Relaxed structures: NbN

In NbN, a fraction x of the N atoms was replaced by C. Every composition used one cell of 8 atoms with 4 of these sites, and the atoms and the lattice relaxed.

Nb4CN3 (Fmm2), relaxed in OFR2 (VASP):
{"group": "Fmm2", "cell": {"a": 5.716, "b": 5.939, "c": 10.277}, "sites": [["C", "4a", 0, 0, 0.5847], ["N", "4a", 0, 0, 0.083], ["N", "8c", 0, 0.247, 0.8328], ["Nb", "8b", 0.25, 0.25, 0.0002], ["Nb", "8d", 0.2492, 0, 0.7499]]}

Nb4CN3 (Fmm2), relaxed in r2SCAN+SOC (our DFT code):
{"group": "Fmm2", "cell": {"a": 5.727, "b": 5.958, "c": 10.315}, "sites": [["C", "4a", 0, 0, 0.5848], ["N", "4a", 0, 0, 0.083], ["N", "8c", 0, 0.2468, 0.8327], ["Nb", "8b", 0.25, 0.25, 0.0003], ["Nb", "8d", 0.2489, 0, 0.7497]]}

Nb4CN3 (Fmm2), relaxed in HSE06 (our DFT code):
{"group": "Fmm2", "cell": {"a": 5.693, "b": 5.922, "c": 10.251}, "sites": [["C", "4a", 0, 0, 0.5849], ["N", "4a", 0, 0, 0.0831], ["N", "8c", 0, 0.2467, 0.8327], ["Nb", "8b", 0.25, 0.25, 0.0003], ["Nb", "8d", 0.2489, 0, 0.7497]]}

Nb2CN (Imm2), relaxed in OFR2 (VASP):
{"group": "Imm2", "cell": {"a": 2.993, "b": 5.712, "c": 5.186}, "sites": [["C", "2a", 0, 0, 0.3374], ["N", "2b", 0, 0.5, 0.329], ["Nb", "4d", 0, 0.2508, 0.0002]]}

Nb2CN (Imm2), relaxed in r2SCAN+SOC (our DFT code):
{"group": "Imm2", "cell": {"a": 3.003, "b": 5.72, "c": 5.204}, "sites": [["C", "2b", 0, 0.5, 0.3376], ["N", "2a", 0, 0, 0.3288], ["Nb", "4d", 0, 0.2489, 0.0002]]}

Nb2CN (Imm2), relaxed in HSE06 (our DFT code):
{"group": "Imm2", "cell": {"a": 2.986, "b": 5.681, "c": 5.176}, "sites": [["C", "2a", 0, 0, 0.3375], ["N", "2b", 0, 0.5, 0.3286], ["Nb", "4d", 0, 0.2512, 0.0001]]}

Nb4C3N (Fmm2), relaxed in PBEsol (our DFT code):
{"group": "Fmm2", "cell": {"a": 5.702, "b": 6.013, "c": 10.404}, "sites": [["C", "4a", 0, 0, 0.5837], ["C", "8c", 0, 0.2471, 0.834], ["N", "4a", 0, 0, 0.0814], ["Nb", "8b", 0.25, 0.25, 0.4998], ["Nb", "8d", 0.2499, 0, 0.7503]]}

Nb4C3N (Fmm2), relaxed in OFR2 (VASP):
{"group": "Fmm2", "cell": {"a": 5.72, "b": 6.042, "c": 10.454}, "sites": [["C", "4a", 0, 0, 0.5838], ["C", "8c", 0, 0.2469, 0.834], ["N", "4a", 0, 0, 0.0814], ["Nb", "8b", 0.25, 0.25, 0.4997], ["Nb", "8d", 0.2498, 0, 0.7504]]}

Nb4C3N (Fmm2), relaxed in r2SCAN+SOC (our DFT code):
{"group": "Fmm2", "cell": {"a": 5.723, "b": 6.065, "c": 10.495}, "sites": [["C", "4a", 0, 0, 0.5839], ["C", "8c", 0, 0.2465, 0.834], ["N", "4a", 0, 0, 0.0812], ["Nb", "8b", 0.25, 0.25, 0.4994], ["Nb", "8d", 0.2492, 0, 0.7507]]}

Nb4C3N (Fmm2), relaxed in HSE06 (our DFT code):
{"group": "Fmm2", "cell": {"a": 5.69, "b": 6.029, "c": 10.43}, "sites": [["C", "4a", 0, 0, 0.5839], ["C", "8c", 0, 0.2463, 0.834], ["N", "4a", 0, 0, 0.081], ["Nb", "8b", 0.25, 0.25, 0.4993], ["Nb", "8d", 0.2493, 0, 0.7509]]}

NbC (started in Amm2), relaxed in PBEsol (our DFT code):
{"group": "P-6m2", "cell": {"a": 3.027, "c": 2.859}, "sites": [["C", "1d", "1/3", "2/3", 0.5], ["Nb", "1a", 0, 0, 0]]}

NbC (started in Amm2), relaxed in OFR2 (VASP):
{"group": "P-6m2", "cell": {"a": 3.045, "c": 2.867}, "sites": [["C", "1c", "1/3", "2/3", 0], ["Nb", "1b", 0, 0, 0.5]]}

NbC (started in Amm2), relaxed in r2SCAN+SOC (our DFT code):
{"group": "P-6m2", "cell": {"a": 3.059, "c": 2.864}, "sites": [["C", "1f", "2/3", "1/3", 0.5], ["Nb", "1a", 0, 0, 0]]}

NbC (Amm2), relaxed in HSE06 (our DFT code):
{"group": "Amm2", "cell": {"a": 2.844, "b": 3.042, "c": 5.27}, "sites": [["C", "2b", 0.5, 0, 0.6666], ["Nb", "2a", 0, 0, 0.0001]]}
